Relaxed structures: Ba2PtPdSn4

In Ba2PtPdSn4, every Sn atom was replaced by Si, Ge or Pb. Each began in the structure of Ba2PtPdSn4, and the atoms and the lattice relaxed within its symmetry.

Ba2PtPdSn4 (Amm2), relaxed in PBEsol (VASP):
{"group": "Amm2", "cell": {"a": 7.651, "b": 4.436, "c": 12.502}, "sites": [["Ba", "2a", 0, 0, 0.0015], ["Ba", "2b", 0.5, 0, 0.1149], ["Pd", "2a", 0, 0, 0.2729], ["Pt", "2b", 0.5, 0, 0.8439], ["Sn", "4c", 0.1983, 0, 0.7191], ["Sn", "4c", 0.3009, 0, 0.3952]]}

Ba2PtPdSi4 (Amm2), relaxed in PBEsol (VASP):
{"group": "Amm2", "cell": {"a": 6.834, "b": 4.077, "c": 12.387}, "sites": [["Ba", "2a", 0, 0, 0.0028], ["Ba", "2b", 0.5, 0, 0.1139], ["Pd", "2a", 0, 0, 0.2753], ["Pt", "2b", 0.5, 0, 0.8413], ["Si", "4c", 0.1918, 0, 0.7344], ["Si", "4c", 0.307, 0, 0.38]]}

Ba2PtPdGe4 (Amm2), relaxed in PBEsol (VASP):
{"group": "Amm2", "cell": {"a": 7.024, "b": 4.215, "c": 12.262}, "sites": [["Ba", "2a", 0, 0, 0.9976], ["Ba", "2b", 0.5, 0, 0.119], ["Ge", "4c", 0.1932, 0, 0.7246], ["Ge", "4c", 0.3049, 0, 0.3896], ["Pd", "2a", 0, 0, 0.2718], ["Pt", "2b", 0.5, 0, 0.8451]]}

Ba2PtPdPb4 (Amm2), relaxed in PBEsol (VASP):
{"group": "Amm2", "cell": {"a": 7.929, "b": 4.617, "c": 12.128}, "sites": [["Ba", "2a", 0, 0, 0.9938], ["Ba", "2b", 0.5, 0, 0.1225], ["Pb", "4c", 0.1992, 0, 0.7096], ["Pb", "4c", 0.2997, 0, 0.4047], ["Pd", "2a", 0, 0, 0.2681], ["Pt", "2b", 0.5, 0, 0.849]]}

Ba2PtPdPb4 (Amm2), held on the lattice of Ba2PtPdSn4, relaxed in r2SCAN (VASP):
{"group": "Amm2", "cell": {"a": 7.746, "b": 4.446, "c": 12.852}, "sites": [["Ba", "2a", 0, 0, 0.9991], ["Ba", "2b", 0.5, 0, 0.1175], ["Pb", "4c", 0.202, 0, 0.7124], ["Pb", "4c", 0.2964, 0, 0.4018], ["Pd", "2a", 0, 0, 0.2698], ["Pt", "2b", 0.5, 0, 0.847]]}

Ba2PtPdPb4 (Amm2), held on the lattice of Ba2PtPdSn4, relaxed in PBEsol (VASP):
{"group": "Amm2", "cell": {"a": 7.651, "b": 4.436, "c": 12.501}, "sites": [["Ba", "2a", 0, 0, 0.9982], ["Ba", "2b", 0.5, 0, 0.1184], ["Pb", "4c", 0.203, 0, 0.71], ["Pb", "4c", 0.295, 0, 0.4043], ["Pd", "2a", 0, 0, 0.2682], ["Pt", "2b", 0.5, 0, 0.8484]]}
